Relaxed structures: Sn2S3Se

One point defect at a time was put into Sn2S3Se: S-on-Sn antisite (site 3 of 3); S interstitial; Se interstitial. The perfect cell has 24 atoms. Its lattice was held, and the atoms relaxed.

Sn2S3Se (P-1), relaxed in PBE+D3(BJ) (VASP):
{"group": "P-1", "cell": {"a": 3.714, "b": 6.421, "c": 12.3, "alpha": 105.04, "beta": 98.68, "gamma": 90.0}, "sites": [["S", "2i", 0.0623, 0.7291, 0.1247], ["S", "2i", 0.3128, 0.9808, 0.6256], ["S", "2i", 0.4376, 0.7717, 0.8753], ["Se", "2i", 0.1807, 0.5156, 0.3616], ["Sn", "1a", 0, 0, 0], ["Sn", "1e", 0.5, 0.5, 0], ["Sn", "2i", 0.2494, 0.246, 0.4988]]}

A neutral S-on-Sn antisite (site 3 of 3) in Sn2S3Se (P-1), 24-atom cell, relaxed in PBE+D3(BJ) (VASP):
24
Lattice="-1.5843 3.7141 6.2223 1.5843 3.7141 -6.2223 -12.1574 -1.8571 0.1986" pbc="T T T"
S -0.457 3.718 -4.586
Sn -11.262 0.201 -3.113
Se -3.576 3.552 -3.045
Se -7.007 1.723 -2.819
S -10.224 2.095 -1.658
S -1.019 1.829 -1.352
Sn -5.679 3.581 -1.359
S -1.268 5.607 -1.409
S -11.914 -1.347 -0.047
S -4.523 1.732 0.03
S -4.535 5.453 0.023
Sn -12.095 2.138 0.144
S -7.637 -0.103 0.316
S -7.64 3.587 0.321
S -11.026 0.024 1.335
S -10.857 3.681 1.642
Sn -6.478 1.728 1.705
S -1.91 3.808 1.664
Sn -6.495 5.446 1.703
Sn -1.146 1.836 3.027
Se -5.176 3.582 3.157
Se -8.6 1.699 3.411
S -11.901 2.088 4.779
Sn -7.271 3.588 4.864

A neutral S interstitial in Sn2S3Se (P-1), 24-atom cell, relaxed in PBE+D3(BJ) (VASP):
25
Lattice="-1.5843 3.7141 6.2223 1.5843 3.7141 -6.2223 -12.1574 -1.8571 0.1986" pbc="T T T"
Sn -10.553 1.845 -5.886
Sn -4.896 1.952 -4.688
S -0.257 3.45 -4.374
Se -3.585 3.809 -3.227
Se -7.042 1.97 -3.02
Sn -11.183 -0.02 -2.698
Sn -11.228 3.578 -2.712
Sn -5.783 0.084 -1.573
Sn -5.722 3.819 -1.557
S -10.054 1.837 -1.324
S -1.051 1.881 -1.251
S -1.052 5.577 -1.302
S -4.591 1.929 -0.225
S -4.571 5.695 -0.193
S -7.676 0.082 0.178
S -7.646 3.809 0.163
Sn -12.085 1.935 0.325
Sn -6.48 1.951 1.526
S -2.079 4.299 1.525
S -11 0.042 1.7
S -2.456 2.321 1.733
S -10.857 3.756 1.695
Se -5.202 3.814 3.01
Se -8.621 1.928 3.197
S -11.725 1.797 4.801

A neutral Se interstitial in Sn2S3Se (P-1), 24-atom cell, relaxed in PBE+D3(BJ) (VASP):
25
Lattice="-1.5843 3.7141 6.2223 1.5843 3.7141 -6.2223 -12.1574 -1.8571 0.1986" pbc="T T T"
Sn -10.524 1.903 -5.894
Sn -4.897 1.926 -4.674
S -0.477 3.319 -4.672
Se -3.591 3.775 -3.209
Se -7.035 1.935 -3.002
Sn -11.212 0.113 -2.725
Sn -11.139 3.886 -2.656
Sn -5.757 0.064 -1.549
Sn -5.739 3.793 -1.548
S -10.114 1.976 -1.395
S -1.051 1.944 -1.267
S -1.019 5.703 -1.338
S -4.575 1.927 -0.196
S -4.574 5.647 -0.185
S -7.66 0.077 0.185
S -7.651 3.782 0.185
Sn -12.155 1.988 0.322
Sn -6.466 1.927 1.547
S -10.981 0.087 1.68
S -2.365 1.676 1.741
S -10.871 3.796 1.694
Se -2.106 4.201 1.671
Se -5.187 3.787 3.03
Se -8.615 1.916 3.205
S -11.636 1.994 4.872
